Relaxed structures: BaSrBi

Films of BaSrBi with (010) faces were cut to different thicknesses. Each has the bulk's composition, and bare surfaces. Indices refer to the conventional cell of the ordered crystal (Imm2). On the tetragonal axes of the simpler crystal in which Sr and Ba aren't told apart, (010) is of the type {100}. The in-plane lattice was held at the bulk's, and all atoms relaxed.

The (010) surface of BaSrBi (Imm2), 5.3 Å film, relaxed in PBE (GPAW):
12
Lattice="18.6899 0 0 0 5.2573 0 0 0 15.6501" pbc="T T F"
Ba 0.19 0 5.273
Ba 14.883 2.629 6.04
Sr 3.722 2.629 6.733
Sr 9.295 0 7.161
Bi 11.626 2.629 7.446
Bi 16.353 0 7.773
Bi 7.008 2.629 7.877
Bi 2.281 0 8.204
Sr 18.64 2.629 8.489
Sr 13.067 0 8.917
Ba 5.538 0 9.61
Ba 9.535 2.629 10.378

The (010) surface of BaSrBi (Imm2), 8.0 Å film, relaxed in PBE (GPAW):
18
Lattice="18.6899 0 0 0 5.2573 0 0 0 18.3002" pbc="T T F"
Sr 9.319 0 5.903
Ba 0.105 0 6.228
Bi 6.946 2.629 6.569
Bi 11.704 2.629 6.661
Ba 15.109 2.629 6.784
Sr 3.617 2.629 6.942
Bi 2.52 0 9.15
Ba 6.174 0 9.15
Sr 12.444 0 9.15
Bi 16.151 0 9.15
Ba 9.301 2.629 9.15
Sr 18.674 2.629 9.15
Sr 3.617 2.629 11.358
Ba 15.109 2.629 11.516
Bi 11.704 2.629 11.639
Bi 6.946 2.629 11.731
Ba 0.105 0 12.072
Sr 9.319 0 12.397

The (010) surface of BaSrBi (Imm2), 10.6 Å film, relaxed in PBE (GPAW):
24
Lattice="18.6899 0 0 0 5.2573 0 0 0 20.9503" pbc="T T F"
Ba 0.216 0 5.66
Sr 9.292 0 6.525
Ba 15.028 2.629 6.542
Sr 3.705 2.629 6.832
Bi 6.991 2.629 7.08
Bi 11.672 2.629 7.082
Bi 2.483 0 8.642
Bi 16.147 0 8.597
Sr 18.683 2.629 8.587
Sr 12.54 0 9.236
Ba 6.043 0 9.447
Ba 9.339 2.629 9.623
Ba 18.684 0 11.328
Ba 15.388 2.629 11.504
Sr 3.195 2.629 11.715
Bi 11.828 2.629 12.308
Sr 9.338 0 12.364
Bi 6.802 2.629 12.353
Bi 2.327 0 13.868
Bi 16.336 0 13.87
Sr 13.05 0 14.118
Ba 5.684 0 14.409
Sr 18.637 2.629 14.426
Ba 9.561 2.629 15.291
